Relaxed structures: MnRh

In MnRh, every Mn atom was replaced by Al or Ti. Each began in the structure of MnRh, and the atoms and the lattice relaxed within its symmetry.

MnRh (Pm-3m), spin-polarized, relaxed in PBE (VASP):
{"group": "Pm-3m", "cell": {"a": 3.033}, "sites": [["Mn", "1a", 0, 0, 0], ["Rh", "1b", 0.5, 0.5, 0.5]]}

MnRh (Pm-3m), spin-polarized, relaxed in PBEsol (GPAW):
{"group": "Pm-3m", "cell": {"a": 2.997}, "sites": [["Mn", "1a", 0, 0, 0], ["Rh", "1b", 0.5, 0.5, 0.5]]}

MnRh (Pm-3m), spin-polarized, relaxed in r2SCAN+rVV10 (VASP):
{"group": "Pm-3m", "cell": {"a": 3.017}, "sites": [["Mn", "1a", 0, 0, 0], ["Rh", "1b", 0.5, 0.5, 0.5]]}

TiRh (Pm-3m), unstable to distortion according to a learned potential, relaxed in r2SCAN+rVV10 (VASP):
{"group": "Pm-3m", "cell": {"a": 3.087}, "sites": [["Rh", "1b", 0.5, 0.5, 0.5], ["Ti", "1a", 0, 0, 0]]}

AlRh (Pm-3m), held on the lattice of MnRh, relaxed in PBE (VASP):
{"group": "Pm-3m", "cell": {"a": 3.033}, "sites": [["Al", "1a", 0, 0, 0], ["Rh", "1b", 0.5, 0.5, 0.5]]}

AlRh (Pm-3m), held on the lattice of MnRh, relaxed in PBEsol (GPAW):
{"group": "Pm-3m", "cell": {"a": 2.997}, "sites": [["Al", "1a", 0, 0, 0], ["Rh", "1b", 0.5, 0.5, 0.5]]}

AlRh (Pm-3m), held on the lattice of MnRh, relaxed in r2SCAN+rVV10 (VASP):
{"group": "Pm-3m", "cell": {"a": 3.017}, "sites": [["Al", "1a", 0, 0, 0], ["Rh", "1b", 0.5, 0.5, 0.5]]}
